Trigonal Ti2V2C3 from first principles

Ti2V2C3 was built from Ti2Cr2C3 (R3m; itself made from Nb4C3 by substitution) by replacing Cr by V.

Method
Structure relaxed by PBEsol in the program VASP. Also run on that structure: r2SCAN (VASP). Relaxed separately: the machine-learned potential MACE-MPA-0.

Computing times, on virtual CPUs of a shared Intel Xeon server
Method | k-points | One run
PBEsol (VASP) | 15×15×15 | 2 min on 6 CPUs
r2SCAN (VASP) | 15×15×15 | 5.4 min on 4 CPUs
RPA@r2SCAN (VASP) | n/a | 62 min on 16 CPUs
MACE-MPA-0 | n/a | under 1 s on 1 CPU
One run is the wall time to compute the 7-atom cell from scratch, at fixed geometry with those k-points, plus any analysis of its bands, orbitals and charges, which differs between methods. The RPA's time for a cell covers about twenty starts of its program, on the primitive cell and several k-meshes, which count as one run.

The formation energy's elemental references include diamond-cubic C. The density of states is a broadened average over interpolated bands, and can be 20% or more from the value at the Fermi level itself.

Structure
data_Ti2V2C3
_symmetry_space_group_name_H-M 'R3m'
_symmetry_Int_Tables_number 160
_cell_length_a 2.988
_cell_length_b 2.988
_cell_length_c 28.193
_cell_angle_alpha 90
_cell_angle_beta 90
_cell_angle_gamma 120
loop_
_atom_site_label
_atom_site_fract_x
_atom_site_fract_y
_atom_site_fract_z
C1 0 0 0.5019
C2 0 0 0.9937
C3 0 0 0.0858
Ti1 0 0 0.3763
Ti2 0 0 0.208
V1 0 0 0.6267
V2 0 0 0.7926

Properties
Method | Formation energy (eV/atom) | Volume per atom (Å³) | Bulk modulus (GPa) | Density of states at E_F (states/eV per atom)
PBEsol | −0.655 | 10.38 | n/a | 0.49
MACE-MPA-0 | −0.623 | 10.65 | 224 | n/a
r2SCAN | n/a | n/a | n/a | 0.42

It has no band gap in PBEsol, and the states at the Fermi level are mainly V d and Ti d.

Stability
At 0 K, MACE-MPA-0 finds no imaginary vibration in a supercell of 28 atoms. The RPA's numerical error is about 5 meV per atom in a crystal with a clear gap and 15 in one without, or at times three times that, so it doesn't resolve smaller differences. In RPA@r2SCAN (VASP), at the PBEsol geometry and so with some strain energy, this crystal's formation energy from the elements is −0.604 eV/atom.